Relaxed structures: Ag2CuSn

Biaxial strain was applied to Ag2CuSn in the (100) plane. Positive strain is tensile. Indices refer to the conventional cell of the ordered crystal (Pmn21). The atoms and the rest of the lattice relaxed, so that the only stress is the imposed one.

Ag2CuSn (Pmn21), -1.6% biaxial strain in the (100) plane, relaxed in PBEsol (VASP):
{"group": "Pmn2_1", "cell": {"a": 4.688, "b": 4.897, "c": 5.764}, "sites": [["Ag", "2a", 0, 0.1594, 0.2511], ["Ag", "2a", 0, 0.676, 0.5014], ["Cu", "2a", 0, 0.1708, 0.7485], ["Sn", "2a", 0, 0.6758, 0.999]]}

Ag2CuSn (Pmn21), -0.8% biaxial strain in the (100) plane, relaxed in PBEsol (VASP):
{"group": "Pmn2_1", "cell": {"a": 4.647, "b": 4.936, "c": 5.811}, "sites": [["Ag", "2a", 0, 0.1579, 0.2512], ["Ag", "2a", 0, 0.6762, 0.5008], ["Cu", "2a", 0, 0.1701, 0.7484], ["Sn", "2a", 0, 0.6757, 0.9997]]}

Ag2CuSn (Pmn21), +0.8% biaxial strain in the (100) plane, relaxed in PBEsol (VASP):
{"group": "Pmn2_1", "cell": {"a": 4.561, "b": 5.016, "c": 5.905}, "sites": [["Ag", "2a", 0, 0.1551, 0.251], ["Ag", "2a", 0, 0.6781, 0.4995], ["Cu", "2a", 0, 0.1707, 0.7486], ["Sn", "2a", 0, 0.6749, 0.0009]]}

Ag2CuSn (Pmn21), +1.6% biaxial strain in the (100) plane, relaxed in PBEsol (VASP):
{"group": "Pmn2_1", "cell": {"a": 4.52, "b": 5.056, "c": 5.952}, "sites": [["Ag", "2a", 0, 0.1535, 0.251], ["Ag", "2a", 0, 0.6791, 0.4988], ["Cu", "2a", 0, 0.1703, 0.7486], ["Sn", "2a", 0, 0.6743, 0.0016]]}

Ag2CuSn (Pmn21), +1.6% biaxial strain in the (100) plane, other dimensions held, relaxed in PBEsol (VASP):
{"group": "Pmn2_1", "cell": {"a": 4.604, "b": 5.056, "c": 5.952}, "sites": [["Ag", "2a", 0, 0.1548, 0.2511], ["Ag", "2a", 0, 0.6791, 0.4996], ["Cu", "2a", 0, 0.1696, 0.7484], ["Sn", "2a", 0, 0.6747, 0.0009]]}
